Computed properties of Hf6N5 (C2/m)

The starting structure is a calculated one, made by putting other elements into a structure from the Materials Project or the Crystallography Open Database and relaxing it with the learned potential PET-OMat.

We optimised the atoms and lattice with plane-wave r2SCAN in our DFT code, keeping the symmetry. We then ran the hybrid HSE06 (our DFT code) on the result. For comparison we relaxed it with PBEsol (our DFT code).

Computing times, on virtual CPUs of a shared AMD EPYC server
Method | k-points | One run
r2SCAN (our DFT code) | 7×7×6 | 1.9 min on 1 CPU
r2SCAN (VASP) | 7×7×6 | not given
PBEsol (our DFT code) | 7×7×6 | 73 s on 1 CPU
r2SCAN+rVV10 (our DFT code) | 7×7×6 | 68 s on 1 CPU
OFR2 (VASP) | 7×7×6 | not given
HSE06 (our DFT code) | 7×7×6 | 68 s on 8 CPUs
One run is the wall time to compute the 11-atom cell from scratch, at fixed geometry with those k-points, plus any analysis of its bands, orbitals and charges, which differs between methods.

HSE06 tends to make a metal's bands too wide and its moments too large, so a GGA is often nearer to measurement. The density of states is a broadened average over interpolated bands, and can be 20% or more from the value at the Fermi level itself.

Formation energy (eV/atom): r2SCAN gives −1.739, PBEsol gives −1.744
Volume per atom (Å³): r2SCAN gives 12.61, PBEsol gives 12.41
Bulk modulus (GPa): PBEsol gives 249
Density of states within 0.4 eV of E_F (states/eV per atom): r2SCAN gives 0.33, HSE06 gives 0.29, PBEsol gives 0.34
Shear modulus (GPa): PBEsol gives 134
Debye temperature from elasticity (K): PBEsol gives 445

It has no band gap in r2SCAN, and the states at the Fermi level are mainly Hf d. It has none in HSE06 either.

At 0 K, PBEsol finds no imaginary vibration at the zone centre.

data_Hf6N5
_symmetry_space_group_name_H-M 'C2/m'
_symmetry_Int_Tables_number 12
_cell_length_a 5.55
_cell_length_b 9.58
_cell_length_c 5.54
_cell_angle_alpha 90
_cell_angle_beta 109.65
_cell_angle_gamma 90
loop_
_atom_site_label
_atom_site_fract_x
_atom_site_fract_y
_atom_site_fract_z
N1 0 0 0
N2 0 0.3322 0
N3 0 0.1643 0.5
Hf1 0.2455 0 0.7537
Hf2 0.248 0.1705 0.2486